Relaxed structures: NbS

In NbS, one Nb atom in 18 was replaced by Na, Cd or Sn. All runs used one cell of 36 atoms, in which the atoms and the lattice relaxed.

Na substituting for Nb in NbS (P3m1), 1 in 18, relaxed in r2SCAN:
{"group": "R3m", "cell": {"a": 9.936, "c": 19.933}, "sites": [["Na", "3a", 0, 0, 0.0005], ["Nb", "3a", 0, 0, 0.1675], ["Nb", "3a", 0, 0, 0.3325], ["Nb", "3a", 0, 0, 0.4988], ["Nb", "3a", 0, 0, 0.6668], ["Nb", "3a", 0, 0, 0.834], ["Nb", "18c", 0.0003, 0.3318, 0.5], ["Nb", "18c", 0.0078, 0.3345, 0.3333], ["S", "9b", 0.2199, 0.11, 0.5819], ["S", "9b", 0.2204, 0.4408, 0.5823], ["S", "9b", 0.2208, 0.4415, 0.7522], ["S", "9b", 0.2212, 0.1106, 0.7512], ["S", "9b", 0.2212, 0.4424, 0.9169], ["S", "9b", 0.2218, 0.4437, 0.0822]]}

Na substituting for Nb in NbS (P3m1), 1 in 18, relaxed in PBEsol:
{"group": "R3m", "cell": {"a": 9.826, "c": 19.772}, "sites": [["Na", "3a", 0, 0, 0.0004], ["Nb", "3a", 0, 0, 0.1676], ["Nb", "3a", 0, 0, 0.3326], ["Nb", "3a", 0, 0, 0.4987], ["Nb", "3a", 0, 0, 0.6669], ["Nb", "3a", 0, 0, 0.8339], ["Nb", "18c", 0.0002, 0.3319, 0.5], ["Nb", "18c", 0.0074, 0.335, 0.3333], ["S", "9b", 0.2198, 0.1099, 0.5819], ["S", "9b", 0.2205, 0.441, 0.5824], ["S", "9b", 0.2209, 0.4418, 0.752], ["S", "9b", 0.2212, 0.4423, 0.917], ["S", "9b", 0.2213, 0.1107, 0.7512], ["S", "9b", 0.2217, 0.4435, 0.0821]]}

Na substituting for Nb in NbS (P3m1), 1 in 18, relaxed in r2SCAN+D3(BJ):
{"group": "R3m", "cell": {"a": 9.874, "c": 19.853}, "sites": [["Na", "3a", 0, 0, 0.0005], ["Nb", "3a", 0, 0, 0.1674], ["Nb", "3a", 0, 0, 0.3327], ["Nb", "3a", 0, 0, 0.4987], ["Nb", "3a", 0, 0, 0.6668], ["Nb", "3a", 0, 0, 0.8341], ["Nb", "18c", 0.0003, 0.332, 0.5001], ["Nb", "18c", 0.0074, 0.3346, 0.3333], ["S", "9b", 0.2198, 0.1099, 0.5819], ["S", "9b", 0.2206, 0.4412, 0.5825], ["S", "9b", 0.221, 0.4419, 0.752], ["S", "9b", 0.2212, 0.4425, 0.9169], ["S", "9b", 0.2213, 0.1106, 0.7512], ["S", "9b", 0.2217, 0.4433, 0.0822]]}

Cd substituting for Nb in NbS (P3m1), 1 in 18, relaxed in r2SCAN:
{"group": "R3m", "cell": {"a": 9.931, "c": 20.068}, "sites": [["Cd", "3a", 0, 0, 0.0005], ["Nb", "3a", 0, 0, 0.1689], ["Nb", "3a", 0, 0, 0.3325], ["Nb", "3a", 0, 0, 0.4987], ["Nb", "3a", 0, 0, 0.6668], ["Nb", "3a", 0, 0, 0.8325], ["Nb", "18c", 0.0029, 0.3359, 0.1667], ["Nb", "18c", 0.0076, 0.3338, 0.3333], ["S", "9b", 0.2189, 0.4379, 0.5806], ["S", "9b", 0.2194, 0.4387, 0.7538], ["S", "9b", 0.2199, 0.1099, 0.582], ["S", "9b", 0.2214, 0.4428, 0.9171], ["S", "9b", 0.2219, 0.111, 0.4154], ["S", "9b", 0.2221, 0.111, 0.751]]}

Cd substituting for Nb in NbS (P3m1), 1 in 18, relaxed in PBEsol:
{"group": "R3m", "cell": {"a": 9.819, "c": 19.911}, "sites": [["Cd", "3a", 0, 0, 0.0004], ["Nb", "3a", 0, 0, 0.1688], ["Nb", "3a", 0, 0, 0.3326], ["Nb", "3a", 0, 0, 0.4988], ["Nb", "3a", 0, 0, 0.667], ["Nb", "3a", 0, 0, 0.8325], ["Nb", "18c", 0.0028, 0.3358, 0.1667], ["Nb", "18c", 0.0069, 0.334, 0.3334], ["S", "9b", 0.2189, 0.4379, 0.5806], ["S", "9b", 0.2194, 0.4388, 0.7537], ["S", "9b", 0.2199, 0.1099, 0.5822], ["S", "9b", 0.2214, 0.4427, 0.917], ["S", "9b", 0.222, 0.111, 0.4154], ["S", "9b", 0.2222, 0.4444, 0.4177]]}

Cd substituting for Nb in NbS (P3m1), 1 in 18, relaxed in r2SCAN+D3(BJ):
{"group": "R3m", "cell": {"a": 9.87, "c": 19.988}, "sites": [["Cd", "3a", 0, 0, 0.0003], ["Nb", "3a", 0, 0, 0.1687], ["Nb", "3a", 0, 0, 0.3327], ["Nb", "3a", 0, 0, 0.4988], ["Nb", "3a", 0, 0, 0.6668], ["Nb", "3a", 0, 0, 0.8325], ["Nb", "18c", 0.0027, 0.3357, 0.1667], ["Nb", "18c", 0.0071, 0.3338, 0.3334], ["S", "9b", 0.219, 0.4379, 0.5807], ["S", "9b", 0.2195, 0.439, 0.7535], ["S", "9b", 0.22, 0.11, 0.5821], ["S", "9b", 0.2214, 0.4428, 0.9171], ["S", "9b", 0.2221, 0.111, 0.4154], ["S", "9b", 0.2221, 0.111, 0.751]]}

Cd substituting for Nb in NbS (P3m1), 1 in 18, relaxed in HSE06:
{"group": "R3m", "cell": {"a": 9.844, "c": 19.943}, "sites": [["Cd", "3a", 0, 0, 0.0004], ["Nb", "3a", 0, 0, 0.1689], ["Nb", "3a", 0, 0, 0.3324], ["Nb", "3a", 0, 0, 0.4986], ["Nb", "3a", 0, 0, 0.6666], ["Nb", "3a", 0, 0, 0.8327], ["Nb", "18c", 0.0031, 0.3361, 0.1667], ["Nb", "18c", 0.0081, 0.334, 0.3334], ["S", "9b", 0.2188, 0.4376, 0.5806], ["S", "9b", 0.2194, 0.4388, 0.7539], ["S", "9b", 0.2197, 0.1099, 0.5819], ["S", "9b", 0.2213, 0.4427, 0.917], ["S", "9b", 0.2218, 0.1109, 0.4153], ["S", "9b", 0.222, 0.111, 0.7512]]}

Sn substituting for Nb in NbS (P3m1), 1 in 18, relaxed in r2SCAN:
{"group": "R3m", "cell": {"a": 9.96, "c": 20.133}, "sites": [["Nb", "3a", 0, 0, 0.169], ["Nb", "3a", 0, 0, 0.333], ["Nb", "3a", 0, 0, 0.4993], ["Nb", "3a", 0, 0, 0.667], ["Nb", "3a", 0, 0, 0.8322], ["Nb", "18c", 0.0035, 0.3366, 0.1665], ["Nb", "18c", 0.0083, 0.3335, 0.3333], ["S", "9b", 0.2176, 0.4352, 0.5794], ["S", "9b", 0.2178, 0.4355, 0.755], ["S", "9b", 0.2201, 0.11, 0.5821], ["S", "9b", 0.2213, 0.1106, 0.4154], ["S", "9b", 0.2217, 0.4434, 0.9173], ["S", "9b", 0.2222, 0.4444, 0.4175], ["Sn", "3a", 0, 0, 0.0008]]}

Sn substituting for Nb in NbS (P3m1), 1 in 18, relaxed in PBEsol:
{"group": "R3m", "cell": {"a": 9.848, "c": 19.962}, "sites": [["Nb", "3a", 0, 0, 0.1687], ["Nb", "3a", 0, 0, 0.333], ["Nb", "3a", 0, 0, 0.4993], ["Nb", "3a", 0, 0, 0.6671], ["Nb", "3a", 0, 0, 0.8325], ["Nb", "18c", 0.0035, 0.3365, 0.1665], ["Nb", "18c", 0.0078, 0.334, 0.3333], ["S", "9b", 0.2175, 0.435, 0.5796], ["S", "9b", 0.2177, 0.4353, 0.7547], ["S", "9b", 0.22, 0.11, 0.5822], ["S", "9b", 0.2213, 0.1107, 0.4153], ["S", "9b", 0.2216, 0.4433, 0.9171], ["S", "9b", 0.2222, 0.4444, 0.4176], ["Sn", "3a", 0, 0, 0.0007]]}

Sn substituting for Nb in NbS (P3m1), 1 in 18, relaxed in r2SCAN+D3(BJ):
{"group": "R3m", "cell": {"a": 9.897, "c": 20.05}, "sites": [["Nb", "3a", 0, 0, 0.1688], ["Nb", "3a", 0, 0, 0.333], ["Nb", "3a", 0, 0, 0.4993], ["Nb", "3a", 0, 0, 0.667], ["Nb", "3a", 0, 0, 0.8324], ["Nb", "18c", 0.0034, 0.3364, 0.1665], ["Nb", "18c", 0.0077, 0.3335, 0.3333], ["S", "9b", 0.2177, 0.4354, 0.5796], ["S", "9b", 0.2179, 0.4358, 0.7548], ["S", "9b", 0.2202, 0.1101, 0.5822], ["S", "9b", 0.2214, 0.1107, 0.4154], ["S", "9b", 0.2216, 0.4433, 0.9172], ["S", "9b", 0.2222, 0.4444, 0.4175], ["Sn", "3a", 0, 0, 0.0008]]}

Sn substituting for Nb in NbS (P3m1), 1 in 18, relaxed in HSE06:
{"group": "R3m", "cell": {"a": 9.875, "c": 19.993}, "sites": [["Nb", "3a", 0, 0, 0.1688], ["Nb", "3a", 0, 0, 0.333], ["Nb", "3a", 0, 0, 0.4993], ["Nb", "3a", 0, 0, 0.667], ["Nb", "3a", 0, 0, 0.8326], ["Nb", "18c", 0.0038, 0.3368, 0.1665], ["Nb", "18c", 0.0083, 0.3338, 0.3333], ["S", "9b", 0.2174, 0.4347, 0.5794], ["S", "9b", 0.2177, 0.4354, 0.755], ["S", "9b", 0.2199, 0.11, 0.5821], ["S", "9b", 0.2211, 0.1106, 0.4152], ["S", "9b", 0.2216, 0.4432, 0.9172], ["S", "9b", 0.2222, 0.4444, 0.4177], ["Sn", "3a", 0, 0, 0.0008]]}
